Triclinic MgP2W2O10 from first principles

MgP2W2O10 was modelled from MgP2Mo2O10 (P1) by replacing Mo by W.

We optimised the atoms and lattice with plane-wave PBE in VASP. For comparison we relaxed it with the machine-learned potential PET-OMat-S.

Computing times, on virtual CPUs of a shared server
Method | k-points | One run
PBE (VASP) | 7×6×5 | 3 min on 6 CPUs
r2SCAN (VASP) | 7×6×5 | 4.1 min on 12 CPUs
PET-OMat-S | n/a | under 1 s on 1 CPU
One run is the wall time to compute the 15-atom cell from scratch, at fixed geometry with those k-points, plus any analysis of its bands, orbitals and charges, which differs between methods.

The density of states is a broadened average over interpolated bands, and can be 20% or more from the value at the Fermi level itself. The formation energy's elemental references include orthorhombic P.

Method | Formation energy (eV/atom) | Volume per atom (Å³) | Bulk modulus (GPa) | Density of states within 0.4 eV of E_F (states/eV per atom)
PBE | −2.029 | 12.82 | n/a | 0.53
PET-OMat-S | n/a | 13.15 | 81 | n/a

It has no band gap in PBE, and the states at the Fermi level are mainly W d.

At 0 K, PET-OMat-S finds no imaginary vibration in a supercell of 60 atoms.

The crystal is triclinic (P1). Its primitive cell in extended XYZ format, in Å:
15
Lattice="5.3332 0.0195 -0.0075 -0.5657 5.4993 -0.0064 -2.2762 -2.5895 6.5622" pbc="T T T"
O 0 3.83 1.511
O -0.392 1.813 4.773
O 2.584 3.028 5.769
O 1.154 1.508 2.388
O 1.831 -1.381 3.929
O 2.531 0.185 0.715
O 2.75 0.101 5.527
O 3.626 1.785 2.275
O -0.872 -1.137 4.068
O 2.244 2.631 0.295
Mg 0.703 0.129 4.846
P 3.106 -1.268 4.831
P 2.38 1.534 1.43
W -1.418 1.609 6.453
W -0.218 2.848 3.094